Relaxed structures: MgZrPdIn

In MgZrPdIn, a fraction x of the Pd atoms was replaced by Au. Every composition used one cell of 16 atoms with 4 of these sites, and the atoms and the lattice relaxed.

MgZrPdIn (F-43m), relaxed in r2SCAN (VASP):
{"group": "F-43m", "cell": {"a": 6.762}, "sites": [["In", "4d", 0.25, 0.25, 0.75], ["Mg", "4a", 0, 0, 0], ["Pd", "4c", 0.25, 0.25, 0.25], ["Zr", "4b", 0, 0, 0.5]]}

MgZrPdIn (F-43m), relaxed in SOGGA (VASP):
{"group": "F-43m", "cell": {"a": 6.694}, "sites": [["In", "4d", 0.25, 0.25, 0.75], ["Mg", "4a", 0, 0, 0], ["Pd", "4c", 0.25, 0.25, 0.25], ["Zr", "4b", 0, 0, 0.5]]}

Mg4Zr4Pd3AuIn4 (P-43m), relaxed in PBEsol (VASP):
{"group": "P-43m", "cell": {"a": 6.737}, "sites": [["Au", "1b", 0.5, 0.5, 0.5], ["In", "1a", 0, 0, 0], ["In", "3c", 0, 0.5, 0.5], ["Mg", "4e", 0.248, 0.248, 0.248], ["Pd", "3d", 0, 0, 0.5], ["Zr", "4e", 0.2484, 0.2484, 0.7516]]}

Mg2Zr2PdAuIn2 (P-4m2), relaxed in PBEsol (VASP):
{"group": "P-4m2", "cell": {"a": 4.791, "c": 6.734}, "sites": [["Au", "1a", 0, 0, 0], ["In", "1b", 0.5, 0.5, 0], ["In", "1d", 0, 0, 0.5], ["Mg", "2g", 0, 0.5, 0.2542], ["Pd", "1c", 0.5, 0.5, 0.5], ["Zr", "2g", 0, 0.5, 0.747]]}

Mg2Zr2PdAuIn2 (P-4m2), relaxed in SOGGA (VASP):
{"group": "P-4m2", "cell": {"a": 4.779, "c": 6.715}, "sites": [["Au", "1a", 0, 0, 0], ["In", "1b", 0.5, 0.5, 0], ["In", "1d", 0, 0, 0.5], ["Mg", "2g", 0, 0.5, 0.254], ["Pd", "1c", 0.5, 0.5, 0.5], ["Zr", "2g", 0, 0.5, 0.7471]]}

Mg4Zr4PdAu3In4 (P-43m), relaxed in PBEsol (VASP):
{"group": "P-43m", "cell": {"a": 6.788}, "sites": [["Au", "3c", 0, 0.5, 0.5], ["In", "1b", 0.5, 0.5, 0.5], ["In", "3d", 0, 0, 0.5], ["Mg", "4e", 0.2476, 0.2476, 0.7524], ["Pd", "1a", 0, 0, 0], ["Zr", "4e", 0.2487, 0.2487, 0.2487]]}

MgZrAuIn (F-43m), relaxed in r2SCAN (VASP):
{"group": "F-43m", "cell": {"a": 6.864}, "sites": [["Au", "4c", 0.25, 0.25, 0.25], ["In", "4d", 0.25, 0.25, 0.75], ["Mg", "4a", 0, 0, 0], ["Zr", "4b", 0, 0, 0.5]]}

MgZrAuIn (F-43m), relaxed in PBEsol (VASP):
{"group": "F-43m", "cell": {"a": 6.814}, "sites": [["Au", "4c", 0.25, 0.25, 0.25], ["In", "4d", 0.25, 0.25, 0.75], ["Mg", "4a", 0, 0, 0], ["Zr", "4b", 0, 0, 0.5]]}

MgZrAuIn (F-43m), relaxed in SOGGA (VASP):
{"group": "F-43m", "cell": {"a": 6.795}, "sites": [["Au", "4c", 0.25, 0.25, 0.25], ["In", "4d", 0.25, 0.25, 0.75], ["Mg", "4a", 0, 0, 0], ["Zr", "4b", 0, 0, 0.5]]}
